Relaxed structures: Ti3Co5

In Ti3Co5, every Co atom was replaced by Mo or Ru. Each began in the structure of Ti3Co5, and the atoms and the lattice relaxed within its symmetry.

Ti3Co5 (P4/mmm), spin-polarized, relaxed in PBEsol:
{"group": "P4/mmm", "cell": {"a": 2.947, "c": 11.167}, "sites": [["Co", "1b", 0, 0, 0.5], ["Co", "2g", 0, 0, 0.2506], ["Co", "2h", 0.5, 0.5, 0.1215], ["Ti", "1a", 0, 0, 0], ["Ti", "2h", 0.5, 0.5, 0.3676]]}

Ti3Mo5 (P4/mmm), relaxed in PBEsol:
{"group": "P4/mmm", "cell": {"a": 3.118, "c": 12.592}, "sites": [["Mo", "1b", 0, 0, 0.5], ["Mo", "2g", 0, 0, 0.2456], ["Mo", "2h", 0.5, 0.5, 0.1291], ["Ti", "1a", 0, 0, 0], ["Ti", "2h", 0.5, 0.5, 0.3768]]}

Ti3Ru5 (P4/mmm), relaxed in PBEsol:
{"group": "P4/mmm", "cell": {"a": 3.026, "c": 12.28}, "sites": [["Ru", "1b", 0, 0, 0.5], ["Ru", "2g", 0, 0, 0.2583], ["Ru", "2h", 0.5, 0.5, 0.1168], ["Ti", "1a", 0, 0, 0], ["Ti", "2h", 0.5, 0.5, 0.3748]]}

Ti3Mo5 (P4/mmm), held on the lattice of Ti3Co5, relaxed in r2SCAN:
{"group": "P4/mmm", "cell": {"a": 2.985, "c": 11.481}, "sites": [["Mo", "1b", 0, 0, 0.5], ["Mo", "2g", 0, 0, 0.2499], ["Mo", "2h", 0.5, 0.5, 0.1263], ["Ti", "1a", 0, 0, 0], ["Ti", "2h", 0.5, 0.5, 0.3773]]}

Ti3Mo5 (P4/mmm), held on the lattice of Ti3Co5, relaxed in PBEsol:
{"group": "P4/mmm", "cell": {"a": 2.947, "c": 11.167}, "sites": [["Mo", "1b", 0, 0, 0.5], ["Mo", "2g", 0, 0, 0.2511], ["Mo", "2h", 0.5, 0.5, 0.1255], ["Ti", "1a", 0, 0, 0], ["Ti", "2h", 0.5, 0.5, 0.3773]]}
